Cubic Ta3NbFe2C from first principles

The starting structure is that of Nb4Ni2C (Fd-3m), with Ni replaced by Fe, and the Nb on one of its sites replaced by Ta.

Method
VASP relaxed the atoms and the lattice in PBE, with PBE PAW potentials (C, Fe_pv, Nb_pv, Ta_pv), a 520 eV cutoff, Gaussian smearing of 0.1 eV and 4×4×4 k-points along the computed cell's own vectors. The spins are collinear and spin–orbit coupling is left out, so no moment has an orbital part. An atom's moment is the part within a sphere round it, so the atoms' moments needn't add up to the cell's. In a test, such moments on V to Ni lay typically 0.2 to 0.4 μB from measured ordered moments. In a test, a search of spin orders like the one below ended with antiparallel spins for three in four known antiferromagnets, and with parallel ones for seven in eight ferromagnets.

Computing times, on virtual CPUs of a shared server
Method | k-points | Work | Runs | Total CPU time
PBE (VASP) | 4×4×4 | 1 cell of 28 atoms, relaxed | 4 | 3.5 h
A total includes any relaxation, mostly from another method's geometry, and further runs for band edges, spin states, other properties or references, whose cells and meshes can differ.

The PBE formation energy is against the pure elements, each relaxed by the same method, and has no fitted corrections. In a test on known compounds, such values lay typically 0.05 eV per atom from measured enthalpies, and over 0.18 in one case of ten. It doesn't show whether the crystal is stable against other compounds.

Results
Net spin moment of the 28-atom cell: PBE gives 12.62 μB
Formation energy: PBE gives −0.311 eV/atom
Volume: PBE gives 14.33 Å³ per atom

In PBE the state given has parallel spins, and no gap or one of under 0.1 eV. Its spins started with sizes of 3 μB on Fe. The crystal was first relaxed from a start with parallel spins, and two other patterns of signs were then tried at that geometry. The first state is the one given. The nearest other had antiparallel spins that cancel, and lay within 1 meV per atom of Fe of it, above or below. So small a difference leaves the true order open. The relaxation kept the symmetry of the atoms and their starting spins. Any distortions of under 0.02 Å were then averaged out.

Structure
The crystal is cubic, Fd-3m (No. 227, origin choice 1), with a = 11.707 Å. These and the sites are of the conventional cell, and the computed one has 28 atoms.

Element | Site | Position | Spin moment in PBE (μB)
C | 16d | 0.1250, 0.1250, 0.6250 | −0.01
Fe | 32e | 0.1683, 0.1683, 0.3317 | 1.62
Nb | 16c | 0.1250, 0.1250, 0.1250 | −0.15
Ta | 48f | 0, 0, 0.3139 | 0.03